Relaxed structures: As2Se3

Biaxial strain was applied to a sheet of As2Se3 in its plane. Positive strain is tensile. Only the atoms relaxed in the strained cells.

A sheet of As2Se3, relaxed in PBEsol (VASP):
10
Lattice="12.0205 0.0508 0 -0.0175 4.1388 0 0 0 16.2543" pbc="T T F"
Se 1.891 1.971 6.658
Se 7.18 1.993 6.658
As 0.176 0.415 7.496
As 8.908 0.452 7.496
Se 4.527 3.96 7.636
Se 10.546 1.916 8.619
As 2.889 2.496 8.758
As 6.177 2.509 8.758
Se 1.161 4.037 9.597
Se 7.892 4.065 9.597

A sheet of As2Se3, relaxed in PBE+D3 (GPAW):
10
Lattice="12.0782 0.051 0 -0.0185 4.3883 0 0 0 16.2543" pbc="T T F"
Se 1.882 2.061 6.651
Se 7.232 2.083 6.651
As 0.185 0.499 7.51
As 8.942 0.536 7.51
Se 4.548 4.136 7.615
Se 10.596 1.967 8.639
As 2.894 2.704 8.744
As 6.215 2.718 8.744
Se 1.184 4.252 9.604
Se 7.911 4.281 9.604

A sheet of As2Se3, relaxed in r2SCAN (VASP) (doubtful: it relaxed to a cell whose proportions differ from the given one's by over 8%):
10
Lattice="11.9038 0.0503 0 -0.0194 4.599 0 0 0 16.2543" pbc="T T F"
Se 1.936 2.136 6.726
Se 7.045 2.157 6.726
As 0.233 0.568 7.425
As 8.761 0.604 7.425
Se 4.481 4.292 7.795
Se 10.443 2.017 8.459
As 2.8 2.878 8.83
As 6.175 2.892 8.83
Se 1.083 4.432 9.529
Se 7.879 4.46 9.529

A sheet of As2Se3, relaxed in LDA (CP2K):
10
Lattice="11.9687 0.0505 0 -0.017 4.0155 0 0 0 16.2543" pbc="T T F"
Se 1.882 1.933 6.655
Se 7.15 1.956 6.655
As 0.168 0.366 7.492
As 8.877 0.402 7.492
Se 4.508 3.874 7.633
Se 10.501 1.891 8.621
As 2.884 2.385 8.762
As 6.144 2.399 8.762
Se 1.157 3.938 9.599
Se 7.858 3.966 9.599

A sheet of As2Se3, +0.8% biaxial strain in its plane, relaxed in PBEsol (VASP):
10
Lattice="12.116 0.0512 0 -0.0176 4.1725 0 0 0 16.2543" pbc="T T F"
Se 1.899 1.985 6.663
Se 7.244 2.007 6.663
As 0.183 0.427 7.497
As 8.973 0.464 7.497
Se 4.563 3.978 7.645
Se 10.63 1.917 8.609
As 2.906 2.525 8.757
As 6.232 2.539 8.757
Se 1.177 4.068 9.592
Se 7.948 4.097 9.592

A sheet of As2Se3, +0.8% biaxial strain in its plane, relaxed in PBE+D3 (GPAW):
10
Lattice="12.1779 0.0514 0 -0.0187 4.4217 0 0 0 16.2543" pbc="T T F"
Se 1.894 2.077 6.658
Se 7.294 2.1 6.658
As 0.194 0.51 7.506
As 9.008 0.548 7.506
Se 4.586 4.15 7.628
Se 10.684 1.965 8.626
As 2.91 2.733 8.748
As 6.274 2.747 8.748
Se 1.196 4.285 9.596
Se 7.974 4.314 9.596

A sheet of As2Se3, +0.8% biaxial strain in its plane, relaxed in r2SCAN (VASP) (doubtful: it relaxed to a cell whose proportions differ from the given one's by over 8%):
10
Lattice="11.9985 0.0507 0 -0.0196 4.6356 0 0 0 16.2543" pbc="T T F"
Se 1.93 2.156 6.727
Se 7.123 2.178 6.727
As 0.236 0.579 7.436
As 8.83 0.616 7.436
Se 4.517 4.305 7.777
Se 10.526 2.013 8.477
As 2.821 2.908 8.818
As 6.225 2.923 8.818
Se 1.114 4.47 9.527
Se 7.919 4.499 9.527

A sheet of As2Se3, +1.6% biaxial strain in its plane, relaxed in PBEsol (VASP):
10
Lattice="12.2121 0.0516 0 -0.0178 4.2056 0 0 0 16.2543" pbc="T T F"
Se 1.905 2 6.667
Se 7.311 2.023 6.667
As 0.19 0.439 7.5
As 9.038 0.476 7.5
Se 4.599 3.994 7.652
Se 10.714 1.917 8.603
As 2.923 2.553 8.755
As 6.287 2.568 8.755
Se 1.196 4.1 9.587
Se 8.002 4.128 9.587

A sheet of As2Se3, +1.6% biaxial strain in its plane, relaxed in PBE+D3 (GPAW):
10
Lattice="12.2746 0.0518 0 -0.0188 4.4568 0 0 0 16.2543" pbc="T T F"
Se 1.9 2.094 6.664
Se 7.362 2.117 6.664
As 0.201 0.523 7.508
As 9.074 0.56 7.508
Se 4.622 4.166 7.633
Se 10.769 1.964 8.622
As 2.927 2.763 8.746
As 6.329 2.777 8.746
Se 1.215 4.319 9.59
Se 8.028 4.348 9.59

A sheet of As2Se3, +1.6% biaxial strain in its plane, relaxed in r2SCAN (VASP) (doubtful: it relaxed to a cell whose proportions differ from the given one's by over 8%):
10
Lattice="12.0937 0.0511 0 -0.0197 4.6724 0 0 0 16.2543" pbc="T T F"
Se 1.923 2.177 6.73
Se 7.201 2.199 6.73
As 0.239 0.591 7.448
As 8.899 0.628 7.448
Se 4.553 4.317 7.758
Se 10.61 2.007 8.496
As 2.842 2.938 8.806
As 6.276 2.953 8.806
Se 1.144 4.51 9.525
Se 7.96 4.538 9.525

A sheet of As2Se3, +2.4% biaxial strain in its plane, relaxed in PBEsol (VASP):
10
Lattice="12.3083 0.052 0 -0.0179 4.2387 0 0 0 16.2543" pbc="T T F"
Se 1.911 2.016 6.672
Se 7.377 2.039 6.672
As 0.198 0.45 7.501
As 9.103 0.488 7.501
Se 4.636 4.009 7.659
Se 10.799 1.915 8.595
As 2.94 2.581 8.753
As 6.343 2.596 8.753
Se 1.214 4.132 9.582
Se 8.056 4.161 9.582

A sheet of As2Se3, +2.4% biaxial strain in its plane, relaxed in PBE+D3 (GPAW):
10
Lattice="12.3712 0.0522 0 -0.019 4.4919 0 0 0 16.2543" pbc="T T F"
Se 1.907 2.112 6.67
Se 7.428 2.135 6.67
As 0.209 0.534 7.507
As 9.139 0.572 7.507
Se 4.659 4.182 7.639
Se 10.854 1.962 8.615
As 2.944 2.791 8.747
As 6.385 2.806 8.747
Se 1.233 4.355 9.584
Se 8.083 4.384 9.584

A sheet of As2Se3, +2.4% biaxial strain in its plane, relaxed in r2SCAN (VASP) (doubtful: it relaxed to a cell whose proportions differ from the given one's by over 8%):
10
Lattice="12.1889 0.0515 0 -0.0199 4.7092 0 0 0 16.2543" pbc="T T F"
Se 1.919 2.198 6.733
Se 7.277 2.221 6.733
As 0.244 0.602 7.457
As 8.966 0.639 7.457
Se 4.589 4.329 7.744
Se 10.694 2 8.51
As 2.862 2.968 8.798
As 6.328 2.983 8.798
Se 1.173 4.55 9.522
Se 8.003 4.579 9.522

A sheet of As2Se3, +2.4% biaxial strain in its plane, relaxed in LDA (CP2K):
10
Lattice="12.2555 0.0518 0 -0.0174 4.112 0 0 0 16.2543" pbc="T T F"
Se 1.912 1.973 6.669
Se 7.336 1.996 6.669
As 0.194 0.401 7.49
As 9.068 0.438 7.49
Se 4.616 3.927 7.679
Se 10.752 1.897 8.575
As 2.931 2.468 8.764
As 6.313 2.483 8.764
Se 1.2 4.026 9.585
Se 8.031 4.055 9.585
